Relaxed structures: SrBi2O4

Biaxial strain was applied to a sheet of SrBi2O4 in its plane. Positive strain is tensile. Only the atoms relaxed in the strained cells.

A sheet of SrBi2O4, relaxed in PBE (VASP):
14
Lattice="6.5273 0 0 0 4.3717 0 0 0 19.7579" pbc="T T F"
Bi 1.954 2.186 6.639
O 6.315 2.186 6.637
Bi 5.641 0 6.789
O 1.292 0 6.878
O 2.424 2.186 8.632
O 5.455 0 8.823
Sr 1.326 0 9.732
Sr 4.519 2.186 10.026
O 0.39 2.186 10.935
O 3.421 0 11.126
O 4.553 2.186 12.88
Bi 0.204 2.186 12.969
Bi 3.891 0 13.119
O 6.058 0 13.121

A sheet of SrBi2O4, -0.75% biaxial strain in its plane, relaxed in PBE (VASP):
14
Lattice="6.4799 0 0 0 4.3385 0 0 0 19.7579" pbc="T T F"
Bi 1.939 2.169 6.615
O 6.25 2.169 6.606
Bi 5.561 0 6.789
O 1.264 0 6.864
O 2.414 2.169 8.609
O 5.405 0 8.826
Sr 1.32 0 9.716
Sr 4.482 2.169 10.042
O 0.397 2.169 10.931
O 3.389 0 11.149
O 4.538 2.169 12.894
Bi 0.241 2.169 12.969
Bi 3.863 0 13.143
O 6.033 0 13.152

A sheet of SrBi2O4, +0.75% biaxial strain in its plane, relaxed in PBE (VASP):
14
Lattice="6.5778 0 0 0 4.404 0 0 0 19.7579" pbc="T T F"
Bi 1.962 2.202 6.662
O 6.376 2.202 6.677
Bi 5.716 0 6.795
O 1.313 0 6.893
O 2.44 2.202 8.652
O 5.506 0 8.826
Sr 1.333 0 9.746
Sr 4.558 2.202 10.012
O 0.384 2.202 10.932
O 3.451 0 11.106
O 4.577 2.202 12.865
Bi 0.174 2.202 12.963
Bi 3.928 0 13.096
O 6.092 0 13.081

A sheet of SrBi2O4, +1.5% biaxial strain in its plane, relaxed in PBE (VASP):
14
Lattice="6.6268 0 0 0 4.4368 0 0 0 19.7579" pbc="T T F"
Bi 1.971 2.218 6.685
O 6.437 2.218 6.708
Bi 5.791 0 6.8
O 1.335 0 6.912
O 2.454 2.218 8.672
O 5.557 0 8.827
Sr 1.339 0 9.759
Sr 4.595 2.218 9.999
O 0.378 2.218 10.931
O 3.48 0 11.086
O 4.599 2.218 12.846
O 6.124 0 13.05
Bi 0.143 2.218 12.957
Bi 3.963 0 13.072
